Relaxed structures: RbNaH2O2

A uniaxial stress strained RbNaH2O2 along [001]. Positive strain is tensile. Indices refer to the conventional cell of the ordered crystal (Pm). The atoms and the rest of the lattice relaxed, so that the only stress is the imposed one.

RbNaH2O2 (Pm), -1% uniaxial strain along [001], relaxed in PBEsol (VASP):
{"group": "Pm", "cell": {"a": 4.217, "b": 4.014, "c": 5.855, "beta": 109.56}, "sites": [["H", "1a", 0.9533, 0, 0.3957], ["H", "1b", 0.0706, 0.5, 0.6054], ["Na", "1a", 0.555, 0, 0.8337], ["O", "1a", 0.8068, 0, 0.2268], ["O", "1b", 0.2993, 0.5, 0.7209], ["Rb", "1b", 0.315, 0.5, 0.2175]]}

RbNaH2O2 (Pm), -2% uniaxial strain along [001], relaxed in PBEsol (VASP):
{"group": "Pm", "cell": {"a": 4.225, "b": 4.01, "c": 5.795, "beta": 109.41}, "sites": [["H", "1a", 0.9546, 0, 0.3986], ["H", "1b", 0.0704, 0.5, 0.6033], ["Na", "1a", 0.5568, 0, 0.8321], ["O", "1a", 0.8056, 0, 0.2291], ["O", "1b", 0.2983, 0.5, 0.72], ["Rb", "1b", 0.3142, 0.5, 0.2168]]}

RbNaH2O2 (Pm), -3% uniaxial strain along [001], relaxed in PBEsol (VASP):
{"group": "Pm", "cell": {"a": 4.226, "b": 4.014, "c": 5.736, "beta": 109.18}, "sites": [["H", "1a", 0.9563, 0, 0.4007], ["H", "1b", 0.07, 0.5, 0.6026], ["Na", "1a", 0.5577, 0, 0.8301], ["O", "1a", 0.8042, 0, 0.2309], ["O", "1b", 0.2979, 0.5, 0.7194], ["Rb", "1b", 0.3138, 0.5, 0.2163]]}

RbNaH2O2 (Pm), -3% uniaxial strain along [001], other dimensions held, relaxed in PBEsol (VASP):
{"group": "Pm", "cell": {"a": 4.2, "b": 4.014, "c": 5.737, "beta": 109.23}, "sites": [["H", "1a", 0.9578, 0, 0.4011], ["H", "1b", 0.068, 0.5, 0.6021], ["Na", "1a", 0.559, 0, 0.8298], ["O", "1a", 0.8047, 0, 0.2312], ["O", "1b", 0.2968, 0.5, 0.7196], ["Rb", "1b", 0.3136, 0.5, 0.2162]]}
